Relaxed structures: MoN2F4

A uniaxial stress strained MoN2F4 along [100]. Positive strain is tensile. Indices refer to the conventional cell of the ordered crystal (P-1). The atoms and the rest of the lattice relaxed, so that the only stress is the imposed one.

MoN2F4 (P-1), spin-polarized, relaxed in rVV10:
{"group": "P-1", "cell": {"a": 3.31, "b": 4.53, "c": 7.552, "alpha": 84.34, "beta": 88.9, "gamma": 89.24}, "sites": [["F", "2i", 0.0051, 0.6448, 0.1559], ["F", "2i", 0.4966, 0.8599, 0.8684], ["Mo", "1a", 0, 0, 0], ["N", "2i", 0.4941, 0.622, 0.4866]]}

MoN2F4 (P-1), -1.6% uniaxial strain along [100], spin-polarized, relaxed in r2SCAN+rVV10:
{"group": "P-1", "cell": {"a": 3.211, "b": 4.517, "c": 7.58, "alpha": 82.58, "beta": 88.59, "gamma": 89.07}, "sites": [["F", "2i", 0.006, 0.6385, 0.1523], ["F", "2i", 0.4962, 0.8677, 0.8669], ["Mo", "1a", 0, 0, 0], ["N", "2i", 0.4928, 0.6219, 0.4874]]}

MoN2F4 (P-1), -1.6% uniaxial strain along [100], spin-polarized, relaxed in rVV10:
{"group": "P-1", "cell": {"a": 3.257, "b": 4.57, "c": 7.566, "alpha": 84.32, "beta": 88.82, "gamma": 89.22}, "sites": [["F", "2i", 0.0052, 0.6465, 0.1545], ["F", "2i", 0.4973, 0.8601, 0.8662], ["Mo", "1a", 0, 0, 0], ["N", "2i", 0.4941, 0.621, 0.4869]]}

MoN2F4 (P-1), -0.8% uniaxial strain along [100], spin-polarized, relaxed in r2SCAN+rVV10:
{"group": "P-1", "cell": {"a": 3.237, "b": 4.496, "c": 7.574, "alpha": 82.59, "beta": 88.66, "gamma": 89.09}, "sites": [["F", "2i", 0.006, 0.6374, 0.153], ["F", "2i", 0.4955, 0.8676, 0.8682], ["Mo", "1a", 0, 0, 0], ["N", "2i", 0.4934, 0.6224, 0.487]]}

MoN2F4 (P-1), -0.8% uniaxial strain along [100], spin-polarized, relaxed in rVV10:
{"group": "P-1", "cell": {"a": 3.284, "b": 4.547, "c": 7.557, "alpha": 84.34, "beta": 88.87, "gamma": 89.22}, "sites": [["F", "2i", 0.005, 0.6456, 0.1553], ["F", "2i", 0.497, 0.8599, 0.8673], ["Mo", "1a", 0, 0, 0], ["N", "2i", 0.4941, 0.6215, 0.4867]]}

MoN2F4 (P-1), +0.8% uniaxial strain along [100], spin-polarized, relaxed in r2SCAN+rVV10:
{"group": "P-1", "cell": {"a": 3.29, "b": 4.462, "c": 7.565, "alpha": 82.57, "beta": 88.73, "gamma": 89.14}, "sites": [["F", "2i", 0.006, 0.6356, 0.154], ["F", "2i", 0.4944, 0.8674, 0.8705], ["Mo", "1a", 0, 0, 0], ["N", "2i", 0.4939, 0.6233, 0.4864]]}

MoN2F4 (P-1), +0.8% uniaxial strain along [100], spin-polarized, relaxed in rVV10:
{"group": "P-1", "cell": {"a": 3.337, "b": 4.512, "c": 7.547, "alpha": 84.3, "beta": 88.88, "gamma": 89.24}, "sites": [["F", "2i", 0.005, 0.6438, 0.1565], ["F", "2i", 0.4964, 0.8598, 0.8695], ["Mo", "1a", 0, 0, 0], ["N", "2i", 0.4939, 0.6224, 0.4864]]}

MoN2F4 (P-1), +1.6% uniaxial strain along [100], spin-polarized, relaxed in r2SCAN+rVV10:
{"group": "P-1", "cell": {"a": 3.316, "b": 4.439, "c": 7.56, "alpha": 82.35, "beta": 88.77, "gamma": 89.06}, "sites": [["F", "2i", 0.0062, 0.6332, 0.1548], ["F", "2i", 0.494, 0.8682, 0.8714], ["Mo", "1a", 0, 0, 0], ["N", "2i", 0.4934, 0.624, 0.4859]]}

MoN2F4 (P-1), +1.6% uniaxial strain along [100], spin-polarized, relaxed in rVV10:
{"group": "P-1", "cell": {"a": 3.363, "b": 4.495, "c": 7.541, "alpha": 84.3, "beta": 88.87, "gamma": 89.24}, "sites": [["F", "2i", 0.0051, 0.6429, 0.157], ["F", "2i", 0.4961, 0.8597, 0.8706], ["Mo", "1a", 0, 0, 0], ["N", "2i", 0.4939, 0.6229, 0.4862]]}

MoN2F4 (P-1), +1.6% uniaxial strain along [100], other dimensions held, spin-polarized, relaxed in r2SCAN+rVV10 (doubtful: a control may not isolate what it is meant to, or may not be quite as described):
{"group": "P-1", "cell": {"a": 3.316, "b": 4.468, "c": 7.643, "alpha": 81.47, "beta": 88.75, "gamma": 89.1}, "sites": [["F", "2i", 0.0047, 0.6315, 0.1534], ["F", "2i", 0.494, 0.8717, 0.8726], ["Mo", "1a", 0, 0, 0], ["N", "2i", 0.4652, 0.6212, 0.4883]]}

MoN2F4 (P-1), +1.6% uniaxial strain along [100], other dimensions held, spin-polarized, relaxed in rVV10:
{"group": "P-1", "cell": {"a": 3.363, "b": 4.53, "c": 7.551, "alpha": 84.36, "beta": 88.86, "gamma": 89.21}, "sites": [["F", "2i", 0.0039, 0.6453, 0.1562], ["F", "2i", 0.4962, 0.8605, 0.8706], ["Mo", "1a", 0, 0, 0], ["N", "2i", 0.4824, 0.6215, 0.487]]}
